Relaxed structures: Ca3Cu3Ga6Sn2Si

Hydrostatic pressure was applied to Ca3Cu3Ga6Sn2Si. The atoms and the lattice relaxed at each pressure.

Ca3Cu3Ga6Sn2Si (C2), at 3 GPa, relaxed in r2SCAN (VASP):
{"group": "C2", "cell": {"a": 5.854, "b": 10.822, "c": 9.345, "beta": 107.78}, "sites": [["Ca", "2a", 0, 0.6626, 0], ["Ca", "4c", 0.1664, 0.1549, 0.3309], ["Cu", "2b", 0, 0.4239, 0.5], ["Cu", "4c", 0.2011, 0.9109, 0.8516], ["Ga", "2a", 0, 0.0465, 0], ["Ga", "2b", 0, 0.9269, 0.5], ["Ga", "4c", 0.1548, 0.4178, 0.8503], ["Ga", "4c", 0.1635, 0.5416, 0.3292], ["Si", "2a", 0, 0.2702, 0], ["Sn", "4c", 0.1653, 0.7819, 0.3272]]}

Ca3Cu3Ga6Sn2Si (C2), at 3 GPa, relaxed in PBEsol (VASP):
{"group": "C2", "cell": {"a": 5.803, "b": 10.789, "c": 9.262, "beta": 107.75}, "sites": [["Ca", "2a", 0, 0.6625, 0], ["Ca", "4c", 0.1663, 0.1552, 0.3306], ["Cu", "2b", 0, 0.424, 0.5], ["Cu", "4c", 0.1991, 0.9105, 0.8508], ["Ga", "2a", 0, 0.0468, 0], ["Ga", "2b", 0, 0.9277, 0.5], ["Ga", "4c", 0.1555, 0.4176, 0.8503], ["Ga", "4c", 0.1631, 0.5422, 0.3285], ["Si", "2a", 0, 0.2694, 0], ["Sn", "4c", 0.1657, 0.7814, 0.3278]]}

Ca3Cu3Ga6Sn2Si (C2), at 6 GPa, relaxed in r2SCAN (VASP):
{"group": "C2", "cell": {"a": 5.78, "b": 10.729, "c": 9.229, "beta": 107.81}, "sites": [["Ca", "2a", 0, 0.6624, 0], ["Ca", "4c", 0.1665, 0.1551, 0.3307], ["Cu", "2b", 0, 0.424, 0.5], ["Cu", "4c", 0.1986, 0.911, 0.8509], ["Ga", "2a", 0, 0.0474, 0], ["Ga", "2b", 0, 0.9268, 0.5], ["Ga", "4c", 0.1559, 0.4177, 0.8497], ["Ga", "4c", 0.1638, 0.5419, 0.3287], ["Si", "2a", 0, 0.2703, 0], ["Sn", "4c", 0.1658, 0.781, 0.3279]]}

Ca3Cu3Ga6Sn2Si (C2), at 6 GPa, relaxed in PBEsol (VASP):
{"group": "C2", "cell": {"a": 5.727, "b": 10.704, "c": 9.144, "beta": 107.77}, "sites": [["Ca", "2b", 0, 0.329, 0.5], ["Ca", "4c", 0.1662, 0.822, 0.8305], ["Cu", "2a", 0, 0.0905, 0], ["Cu", "4c", 0.1962, 0.5774, 0.35], ["Ga", "2a", 0, 0.5943, 0], ["Ga", "2b", 0, 0.7148, 0.5], ["Ga", "4c", 0.1573, 0.0841, 0.3498], ["Ga", "4c", 0.1629, 0.2091, 0.828], ["Si", "2b", 0, 0.9364, 0.5], ["Sn", "4c", 0.166, 0.447, 0.8287]]}

Ca3Cu3Ga6Sn2Si (C2), at 9 GPa, relaxed in r2SCAN (VASP):
{"group": "C2", "cell": {"a": 5.715, "b": 10.649, "c": 9.129, "beta": 107.83}, "sites": [["Ca", "2b", 0, 0.329, 0.5], ["Ca", "4c", 0.1667, 0.8219, 0.8307], ["Cu", "2a", 0, 0.0908, 0], ["Cu", "4c", 0.1962, 0.5777, 0.3504], ["Ga", "2a", 0, 0.5932, 0], ["Ga", "2b", 0, 0.7151, 0.5], ["Ga", "4c", 0.1571, 0.0844, 0.3493], ["Ga", "4c", 0.1642, 0.2087, 0.8283], ["Si", "2b", 0, 0.9372, 0.5], ["Sn", "4c", 0.1664, 0.4468, 0.8286]]}

Ca3Cu3Ga6Sn2Si (C2), at 9 GPa, relaxed in PBEsol (VASP):
{"group": "C2", "cell": {"a": 5.661, "b": 10.632, "c": 9.04, "beta": 107.78}, "sites": [["Ca", "2a", 0, 0.6623, 0], ["Ca", "4c", 0.1661, 0.1554, 0.3304], ["Cu", "2b", 0, 0.4237, 0.5], ["Cu", "4c", 0.1938, 0.9109, 0.8495], ["Ga", "2a", 0, 0.0492, 0], ["Ga", "2b", 0, 0.9278, 0.5], ["Ga", "4c", 0.1588, 0.4173, 0.8493], ["Ga", "4c", 0.1627, 0.5426, 0.3274], ["Si", "2a", 0, 0.27, 0], ["Sn", "4c", 0.1662, 0.7793, 0.3296]]}
